Crystal record: Nb2TiCrN4 (Imma)

This crystal was derived from Hf2TiCrN4 (Cmmm; itself made from TiN by substitution) by rearranging the Ti and Hf atoms into a pattern of space group Imma, then replacing Hf by Nb.

How was it computed?
The geometry is from r2SCAN (VASP, 520 eV cutoff) under symmetry constraints. Values from PBEsol (VASP) follow a separate relaxation.

Computing times, on virtual CPUs of a shared Intel Xeon server
Method | k-points | One run
r2SCAN (VASP) | 7×7×7 | not given
PBEsol (VASP) | 7×7×7 | not given
PBEsol+DMFT (w2dynamics) | 8×8×8 | 22 min on 16 CPUs
One run is the wall time to compute the 16-atom cell from scratch, at fixed geometry with those k-points, plus any analysis of its bands, orbitals and charges, which differs between methods. DMFT's k-points and times are for primitive cells, which can have fewer atoms, and one run covers its bands and all the iterations of its loop.

A machine-learned potential finds that this structure, once disturbed, distorts and gains at least 20 meV per atom. r2SCAN tends to overstate a metal's moments. Bulk Nb2TiCrN4 was computed with parallel spins. At its relaxed geometry under PBEsol, one antiparallel start ends about 45 meV per magnetic atom higher, and no other order was tried. That test may not hold for r2SCAN, which finds much larger moments.

What does the calculation predict?
Method | Formation energy (eV/atom) | Spin moment per atom (μB) | Volume per atom (Å³)
r2SCAN | −1.247 | 0.32 | 10.02
PBEsol | −1.210 | 0.27 | 9.71

It has no band gap in r2SCAN, and the states at the Fermi level are mainly Nb d and Ti d. Dynamical mean-field theory (PBEsol+DMFT in w2dynamics; U = 5.7 eV and J = 0.7 eV on Cr d; U = 3.1 eV and J = 0.48 eV on Nb d; U = 4.6 eV and J = 0.57 eV on Ti d; a static U of 6 eV on N p) describes the paramagnet at 600 K. Such results depend on U and J, and some true Mott insulators stay metals. The paramagnet is a bad metal, in which d electrons of Cr scatter too strongly to form quasiparticles, so it has no mass enhancement. It has unscreened d moments of up to 2.3 μB.

What is known of its stability?
At 0 K, the machine-learned potential SevenNet-l3i5 finds it unstable, with imaginary vibration at the zone centre (down to 170i cm⁻¹).

Where are the atoms?
The crystal is orthorhombic (Imma). Its primitive cell in POSCAR format:
Nb2TiCrN4
1.0
-6.1093 0 0
3.0547 -4.3123 3.0426
-3.0547 4.3123 3.0426
N Nb Cr Ti
8 4 2 2
Direct
0.2605 0.9956 0.0044
0.2693 0.5044 0.4956
0.258 0.9986 0.4826
0.258 0.5174 0.0014
0.742 0.5014 0.0174
0.742 0.9826 0.4986
0.7307 0.9956 0.0044
0.7395 0.5044 0.4956
0 0.25 0.25
0 0.75 0.75
0.5 0.25 0.75
0 0.25 0.75
0.5 0.25 0.25
0.5 0.75 0.75
0.5 0.75 0.25
0 0.75 0.25